Relaxed structures: Ti2Si3

In Ti2Si3, one Ti atom in 16 was replaced by Mn, Zr or W. All runs used one cell of 40 atoms, in which the atoms and the lattice relaxed.

Mn substituting for Ti in Ti2Si3 (P63/mmc), 1 in 16, spin-polarized, relaxed in r2SCAN:
{"group": "P3m1", "cell": {"a": 7.168, "c": 14.8}, "sites": [["Mn", "1a", 0, 0, 0.3554], ["Si", "1a", 0, 0, 0.5381], ["Si", "1a", 0, 0, 0.9608], ["Si", "1b", "1/3", "2/3", 0.2515], ["Si", "1b", "1/3", "2/3", 0.7487], ["Si", "1c", "2/3", "1/3", 0.0399], ["Si", "1c", "2/3", "1/3", 0.4605], ["Si", "3d", 0.0003, 0.5001, 0.9621], ["Si", "3d", 0.1654, 0.3309, 0.4596], ["Si", "3d", 0.1666, 0.3331, 0.0393], ["Si", "3d", 0.3227, 0.1613, 0.2525], ["Si", "3d", 0.333, 0.1665, 0.7497], ["Si", "3d", 0.5002, 0.0003, 0.537], ["Ti", "1a", 0, 0, 0.145], ["Ti", "1c", "2/3", "1/3", 0.6465], ["Ti", "1c", "2/3", "1/3", 0.8535], ["Ti", "3d", 0.166, 0.332, 0.6453], ["Ti", "3d", 0.1672, 0.3344, 0.8531], ["Ti", "3d", 0.5001, 0.0001, 0.1487], ["Ti", "3d", 0.5013, 0.0026, 0.3527]]}

Mn substituting for Ti in Ti2Si3 (P63/mmc), 1 in 16, spin-polarized, relaxed in PBEsol:
{"group": "P3m1", "cell": {"a": 6.991, "c": 14.995}, "sites": [["Mn", "1a", 0, 0, 0.3607], ["Si", "1a", 0, 0, 0.5402], ["Si", "1a", 0, 0, 0.9604], ["Si", "1b", "1/3", "2/3", 0.2517], ["Si", "1b", "1/3", "2/3", 0.7487], ["Si", "1c", "2/3", "1/3", 0.0423], ["Si", "1c", "2/3", "1/3", 0.4592], ["Si", "3d", 0.0027, 0.5013, 0.536], ["Si", "3d", 0.1627, 0.3254, 0.4562], ["Si", "3d", 0.1674, 0.3348, 0.0409], ["Si", "3d", 0.3092, 0.1546, 0.2551], ["Si", "3d", 0.3329, 0.1664, 0.7491], ["Si", "3d", 0.5002, 0.0005, 0.9613], ["Ti", "1a", 0, 0, 0.1416], ["Ti", "1c", "2/3", "1/3", 0.6436], ["Ti", "1c", "2/3", "1/3", 0.8552], ["Ti", "3d", 0.1665, 0.333, 0.6424], ["Ti", "3d", 0.1671, 0.3342, 0.855], ["Ti", "3d", 0.5004, 0.0007, 0.149], ["Ti", "3d", 0.5012, 0.0023, 0.3539]]}

Zr substituting for Ti in Ti2Si3 (P63/mmc), 1 in 16, relaxed in r2SCAN:
{"group": "P3m1", "cell": {"a": 7.167, "c": 14.998}, "sites": [["Si", "1a", 0, 0, 0.5406], ["Si", "1a", 0, 0, 0.9609], ["Si", "1b", "1/3", "2/3", 0.2504], ["Si", "1b", "1/3", "2/3", 0.7505], ["Si", "1c", "2/3", "1/3", 0.0373], ["Si", "1c", "2/3", "1/3", 0.4624], ["Si", "3d", 0.1667, 0.3335, 0.0369], ["Si", "3d", 0.1695, 0.339, 0.4652], ["Si", "3d", 0.3339, 0.167, 0.7507], ["Si", "3d", 0.3493, 0.1747, 0.2461], ["Si", "3d", 0.5002, 0.0004, 0.9601], ["Si", "3d", 0.5011, 0.0023, 0.5413], ["Ti", "1a", 0, 0, 0.1452], ["Ti", "1c", "2/3", "1/3", 0.6477], ["Ti", "1c", "2/3", "1/3", 0.8534], ["Ti", "3d", 0.0007, 0.5004, 0.355], ["Ti", "3d", 0.0037, 0.5018, 0.1436], ["Ti", "3d", 0.1665, 0.3329, 0.6482], ["Ti", "3d", 0.1665, 0.3329, 0.8531], ["Zr", "1a", 0, 0, 0.3512]]}

Zr substituting for Ti in Ti2Si3 (P63/mmc), 1 in 16, relaxed in PBEsol:
{"group": "P3m1", "cell": {"a": 7.023, "c": 15.172}, "sites": [["Si", "1a", 0, 0, 0.5408], ["Si", "1a", 0, 0, 0.9595], ["Si", "1b", "1/3", "2/3", 0.2501], ["Si", "1b", "1/3", "2/3", 0.7503], ["Si", "1c", "2/3", "1/3", 0.0381], ["Si", "1c", "2/3", "1/3", 0.4614], ["Si", "3d", 0.1662, 0.3324, 0.038], ["Si", "3d", 0.1696, 0.3393, 0.4641], ["Si", "3d", 0.3337, 0.1668, 0.7507], ["Si", "3d", 0.3535, 0.1767, 0.2464], ["Si", "3d", 0.5, 0, 0.9592], ["Si", "3d", 0.5013, 0.0027, 0.5425], ["Ti", "1a", 0, 0, 0.1453], ["Ti", "1c", "2/3", "1/3", 0.6465], ["Ti", "1c", "2/3", "1/3", 0.855], ["Ti", "3d", 0.0007, 0.5004, 0.3566], ["Ti", "3d", 0.0032, 0.5016, 0.1418], ["Ti", "3d", 0.1663, 0.3326, 0.6465], ["Ti", "3d", 0.1666, 0.3332, 0.8546], ["Zr", "1a", 0, 0, 0.3515]]}

W substituting for Ti in Ti2Si3 (P63/mmc), 1 in 16, relaxed in r2SCAN:
{"group": "P3m1", "cell": {"a": 7.128, "c": 14.916}, "sites": [["Si", "1a", 0, 0, 0.5408], ["Si", "1a", 0, 0, 0.9607], ["Si", "1b", "1/3", "2/3", 0.2485], ["Si", "1b", "1/3", "2/3", 0.7496], ["Si", "1c", "2/3", "1/3", 0.0388], ["Si", "1c", "2/3", "1/3", 0.4611], ["Si", "3d", 0.0002, 0.5001, 0.9615], ["Si", "3d", 0.0011, 0.5005, 0.5373], ["Si", "3d", 0.1651, 0.3302, 0.461], ["Si", "3d", 0.1665, 0.3331, 0.0388], ["Si", "3d", 0.3249, 0.1625, 0.2526], ["Si", "3d", 0.3327, 0.1664, 0.7495], ["Ti", "1a", 0, 0, 0.1442], ["Ti", "1c", "2/3", "1/3", 0.6466], ["Ti", "1c", "2/3", "1/3", 0.8534], ["Ti", "3d", 0.0025, 0.5012, 0.3535], ["Ti", "3d", 0.167, 0.3339, 0.8534], ["Ti", "3d", 0.1671, 0.3342, 0.6451], ["Ti", "3d", 0.5006, 0.0013, 0.1467], ["W", "1a", 0, 0, 0.3581]]}

W substituting for Ti in Ti2Si3 (P63/mmc), 1 in 16, relaxed in PBEsol:
{"group": "P3m1", "cell": {"a": 6.984, "c": 15.107}, "sites": [["Si", "1a", 0, 0, 0.5415], ["Si", "1a", 0, 0, 0.9601], ["Si", "1b", "1/3", "2/3", 0.2486], ["Si", "1b", "1/3", "2/3", 0.7496], ["Si", "1c", "2/3", "1/3", 0.0401], ["Si", "1c", "2/3", "1/3", 0.4595], ["Si", "3d", 0.1658, 0.3317, 0.4602], ["Si", "3d", 0.1667, 0.3334, 0.0397], ["Si", "3d", 0.3263, 0.1631, 0.2522], ["Si", "3d", 0.3322, 0.1661, 0.7496], ["Si", "3d", 0.5001, 0.0001, 0.9605], ["Si", "3d", 0.5001, 0.0003, 0.5387], ["Ti", "1a", 0, 0, 0.143], ["Ti", "1c", "2/3", "1/3", 0.645], ["Ti", "1c", "2/3", "1/3", 0.8547], ["Ti", "3d", 0.0027, 0.5013, 0.3551], ["Ti", "3d", 0.1668, 0.3337, 0.8551], ["Ti", "3d", 0.1669, 0.3338, 0.6436], ["Ti", "3d", 0.5001, 0.0003, 0.1453], ["W", "1a", 0, 0, 0.3584]]}
